Computed properties of AgCd2Ga (R3m)

This crystal was built from AgZn2Ga (R3m) by replacing Zn by Cd.

The geometry is from r2SCAN (our DFT code, 500 eV cutoff) under symmetry constraints. Single-point runs followed with optB88-vdW (VASP). Values from PBEsol (our DFT code) and the machine-learned potential PET-MAD-S 1.6 follow a separate relaxation.

Computing times, on virtual CPUs of a shared AMD EPYC server
Method | k-points | One run
r2SCAN (our DFT code) | 14×14×14 | 3 min on 1 CPU
PBEsol (our DFT code) | 14×14×14 | 1.8 min on 1 CPU
optB88-vdW (VASP) | 14×14×14 | not given
r2SCAN+SOC (our DFT code) | 14×14×14 | 3.2 min on 2 CPUs
PET-MAD-S 1.6 | n/a | under 1 s on 1 CPU
One run is the wall time to compute the 4-atom cell from scratch, at fixed geometry with those k-points, plus any analysis of its bands, orbitals and charges, which differs between methods.

The Fermi velocity is from interpolated bands, which at times puts it 10 to 20% too low. The density of states is a broadened average over interpolated bands, and can be 20% or more from the value at the Fermi level itself.

data_AgCd2Ga
_symmetry_space_group_name_H-M 'R3m'
_symmetry_Int_Tables_number 160
_cell_length_a 3.108
_cell_length_b 3.108
_cell_length_c 27.826
_cell_angle_alpha 90
_cell_angle_beta 90
_cell_angle_gamma 120
loop_
_atom_site_label
_atom_site_fract_x
_atom_site_fract_y
_atom_site_fract_z
Cd1 0 0 0.7487
Cd2 0 0 0.5842
Ga1 0 0 0.1665
Ag1 0 0 0.9999

Property | r2SCAN | PBEsol | PET-MAD-S 1.6 | optB88-vdW
Formation energy (eV/atom) | 0.033 | −0.001 | 0.033 | n/a
Volume per atom (Å³) | 19.40 | 18.80 | 19.32 | n/a
Bulk modulus (GPa) | n/a | 73 | 62 | n/a
Density of states at E_F (states/eV per atom) | 0.28 | 0.30 | n/a | 0.32
Shear modulus (GPa) | n/a | 16 | 8 | n/a
Debye temperature from elasticity (K) | n/a | 168 | 123 | n/a
Highest phonon at Γ (cm⁻¹) | 167 | 172 | 157 | n/a
Mean Fermi velocity (10⁵ m/s) | 10.4 | 9.8 | n/a | 9.5

It has no band gap in r2SCAN.

At 0 K, r2SCAN finds no imaginary vibration at the zone centre, though PET-MAD-S 1.6 finds a vibration that is very soft or unstable. In r2SCAN it is unstable against its elements.